Relaxed structures: CaYTeSe

In CaYTeSe, every Y atom was replaced by Sc, La or Lu. Each began in the structure of CaYTeSe, and the atoms and the lattice relaxed within its symmetry.

CaYTeSe (R3m), relaxed in LDA (Quantum ESPRESSO):
{"group": "R3m", "cell": {"a": 4.132, "c": 20.781}, "sites": [["Ca", "3a", 0, 0, 0.0002], ["Se", "3a", 0, 0, 0.2571], ["Te", "3a", 0, 0, 0.7589], ["Y", "3a", 0, 0, 0.5146]]}

CaYTeSe (R3m), relaxed in rev-vdW-DF2 (CP2K):
{"group": "R3m", "cell": {"a": 4.228, "c": 21.23}, "sites": [["Ca", "3a", 0, 0, 0], ["Se", "3a", 0, 0, 0.7432], ["Te", "3a", 0, 0, 0.2407], ["Y", "3a", 0, 0, 0.4853]]}

CaScTeSe (R3m), relaxed in PBEsol (our DFT code):
{"group": "R3m", "cell": {"a": 4.061, "c": 20.6}, "sites": [["Ca", "3a", 0, 0, 0.9996], ["Sc", "3a", 0, 0, 0.515], ["Se", "3a", 0, 0, 0.2521], ["Te", "3a", 0, 0, 0.7642]]}

CaScTeSe (R3m), relaxed in rev-vdW-DF2 (CP2K):
{"group": "R3m", "cell": {"a": 4.122, "c": 20.774}, "sites": [["Ca", "3a", 0, 0, 0.9997], ["Sc", "3a", 0, 0, 0.5148], ["Se", "3a", 0, 0, 0.2522], ["Te", "3a", 0, 0, 0.7641]]}

CaLaTeSe (R3m), relaxed in PBEsol (our DFT code):
{"group": "R3m", "cell": {"a": 4.302, "c": 21.586}, "sites": [["Ca", "3a", 0, 0, 0.999], ["La", "3a", 0, 0, 0.4861], ["Se", "3a", 0, 0, 0.7384], ["Te", "3a", 0, 0, 0.2456]]}

CaLaTeSe (R3m), relaxed in LDA (Quantum ESPRESSO):
{"group": "R3m", "cell": {"a": 4.263, "c": 21.332}, "sites": [["Ca", "3a", 0, 0, 0.0011], ["La", "3a", 0, 0, 0.5139], ["Se", "3a", 0, 0, 0.2621], ["Te", "3a", 0, 0, 0.7538]]}

CaLaTeSe (R3m), relaxed in rev-vdW-DF2 (CP2K):
{"group": "R3m", "cell": {"a": 4.353, "c": 21.943}, "sites": [["Ca", "3a", 0, 0, 0.0009], ["La", "3a", 0, 0, 0.5138], ["Se", "3a", 0, 0, 0.2623], ["Te", "3a", 0, 0, 0.7538]]}

CaLuTeSe (R3m), relaxed in PBEsol (our DFT code):
{"group": "R3m", "cell": {"a": 4.126, "c": 20.791}, "sites": [["Ca", "3a", 0, 0, 0.0004], ["Lu", "3a", 0, 0, 0.4848], ["Se", "3a", 0, 0, 0.7457], ["Te", "3a", 0, 0, 0.2383]]}

CaScTeSe (R3m), held on the lattice of CaYTeSe, relaxed in r2SCAN (our DFT code):
{"group": "R3m", "cell": {"a": 4.235, "c": 21.273}, "sites": [["Ca", "3a", 0, 0, 0.9997], ["Sc", "3a", 0, 0, 0.5144], ["Se", "3a", 0, 0, 0.2519], ["Te", "3a", 0, 0, 0.7648]]}

CaScTeSe (R3m), held on the lattice of CaYTeSe, relaxed in PBEsol (our DFT code):
{"group": "R3m", "cell": {"a": 4.173, "c": 21.049}, "sites": [["Ca", "3a", 0, 0, 0.9994], ["Sc", "3a", 0, 0, 0.5148], ["Se", "3a", 0, 0, 0.2516], ["Te", "3a", 0, 0, 0.7651]]}

CaScTeSe (R3m), held on the lattice of CaYTeSe, relaxed in rev-vdW-DF2 (CP2K):
{"group": "R3m", "cell": {"a": 4.228, "c": 21.231}, "sites": [["Ca", "3a", 0, 0, 0.0005], ["Sc", "3a", 0, 0, 0.4854], ["Se", "3a", 0, 0, 0.7482], ["Te", "3a", 0, 0, 0.2351]]}
